Crystal record: SnPb2SeTe2 (Imm2)

This crystal was built from SnGe2SeTe2 (Cm; itself made from GeTe by substitution) by replacing Ge by Pb.

How was it computed?
The geometry is from PBE (VASP, 500 eV cutoff) under symmetry constraints. Single-point runs followed with the hybrid HSE06@PBE (GPAW) and GLLB-SC (GPAW). Values from the machine-learned potential SevenNet-0 follow a separate relaxation.

Computing times, on virtual CPUs of a shared server
Method | k-points | One run
PBE (VASP) | 9×9×6 | not given
GLLB-SC (GPAW) | 9×9×6 | 4 min on 4 CPUs
HSE06@PBE (GPAW) | 5×5×4 | 10 min on 8 CPUs
SevenNet-0 | n/a | under 1 s on 1 CPU
One run is the wall time to compute the 6-atom cell from scratch, at fixed geometry with those k-points, plus any analysis of its bands, orbitals and charges, which differs between methods.

Spin-orbit coupling is left out of the properties listed below, though the crystal holds Pb and Te. In PBE, the valence edge lies off the points of symmetry and was only roughly located, which at times puts the hole mass 10% or more off.

Where are the atoms?
data_SnPb2SeTe2
_symmetry_space_group_name_H-M 'Imm2'
_symmetry_Int_Tables_number 44
_cell_length_a 4.527
_cell_length_b 13.566
_cell_length_c 6.541
_cell_angle_alpha 90
_cell_angle_beta 90
_cell_angle_gamma 90
loop_
_atom_site_label
_atom_site_fract_x
_atom_site_fract_y
_atom_site_fract_z
Pb1 0 0.3404 0.9949
Se1 0 0 0.4543
Sn1 0 0 0.0291
Te1 0 0.3329 0.4819

Sn has 1 Se at 2.78 and 4 Te at 3.22 Å.

What does the calculation predict?
Property | Method and value
Band gap (eV) | PBE gives 0.67, HSE06@PBE gives 0.95, GLLB-SC gives 1.23
Formation energy (eV/atom) | PBE gives −0.413, SevenNet-0 gives −0.437
Volume per atom (Å³) | PBE gives 33.47, SevenNet-0 gives 33.30
Bulk modulus (GPa) | SevenNet-0 gives 34
Harmonic-mean hole mass (m_e) | PBE gives 0.23

In PBE the gap is indirect.

What is known of its stability?
At 0 K, SevenNet-0 finds no imaginary vibration in a supercell of 48 atoms.